Trigonal Ni2PdCu3P6 from first principles

Ni2PdCu3P6 was built from NiCuSb2 (P-3m1) by replacing Sb by P, then replacing 33.3% of the Ni by Pd in an ordered pattern.

Our DFT code relaxed the cell in r2SCAN, with our DFT code's soft PAW datasets, plane waves to 500 eV, Gaussian smearing of 0.1 eV. A copy was also relaxed with the hybrid HSE06 (our DFT code) and PBEsol (our DFT code).

Computing times, on virtual CPUs of a shared AMD EPYC server
Method | k-points | One run
r2SCAN (our DFT code) | 7×7×7 | 87 s on 1 CPU
PBEsol (our DFT code) | 7×7×7 | 60 s on 1 CPU
mBEEF (VASP) | 7×7×7 | not given
r2SCAN (our DFT code, second run) | 7×7×7 | 50 s on 1 CPU
HSE06 (our DFT code) | 7×7×7 | 54 s on 12 CPUs
PBEsol+DMFT (w2dynamics) | 6×6×6 | not given
One run is the wall time to compute the 12-atom cell from scratch, at fixed geometry with those k-points, plus any analysis of its bands, orbitals and charges, which differs between methods. DMFT's k-points and times are for primitive cells, which can have fewer atoms, and one run covers its bands and all the iterations of its loop.

The properties listed below are for a state with no moment on Ni. The formation energy's elemental references include orthorhombic P. HSE06 tends to make a metal's bands too wide and its moments too large, so a GGA is often nearer to measurement. The density of states is a broadened average over interpolated bands, and can be 20% or more from the value at the Fermi level itself.

The crystal is trigonal (R-3). Its primitive cell in extended XYZ format, in Å:
12
Lattice="4.9599 -3.1186 -1.8005 4.9599 3.1186 -1.8005 4.9599 0 3.601" pbc="T T T"
Pd 0 0 0
Ni 4.985 0 0
Ni 9.895 0 0
Cu 12.342 0 0
Cu 2.538 0 0
Cu 7.44 0 0
P 8.836 1.095 -1.714
P 8.836 -2.032 -0.092
P 8.836 0.936 1.805
P 6.044 -0.936 -1.805
P 6.044 2.032 0.092
P 6.044 -1.095 1.714

Formation energy (eV/atom): r2SCAN gives −0.153, HSE06 gives −0.151, PBEsol gives −0.206
Volume per atom (Å³): r2SCAN gives 13.93, HSE06 gives 14.03, PBEsol gives 13.61
Bulk modulus (GPa): PBEsol gives 144
Density of states within 0.4 eV of E_F (states/eV per atom): r2SCAN gives 0.34, HSE06 gives 0.24, PBEsol gives 0.38
Shear modulus (GPa): PBEsol gives 28

It has no band gap in r2SCAN. It has none in HSE06 either. Dynamical mean-field theory (PBEsol+DMFT in w2dynamics; U = 8.5 eV and J = 0.93 eV on Ni d; U = 5.1 eV and J = 0.7 eV on Pd d; a static U of 2 eV on P p) describes the paramagnet at 600 K. Such results depend on U and J, and some true Mott insulators stay metals. The paramagnet is a Fermi liquid. It has a mass enhancement of 1.0 and no large unscreened d moment.

At 0 K, r2SCAN finds no imaginary vibration at the zone centre, though the machine-learned potential PET-OMat-S finds almost no stiffness against one strain. Its r2SCAN energy of mixing from NiCuP2 and PdCuP2 in the P-3m1 structure is +13 meV/atom.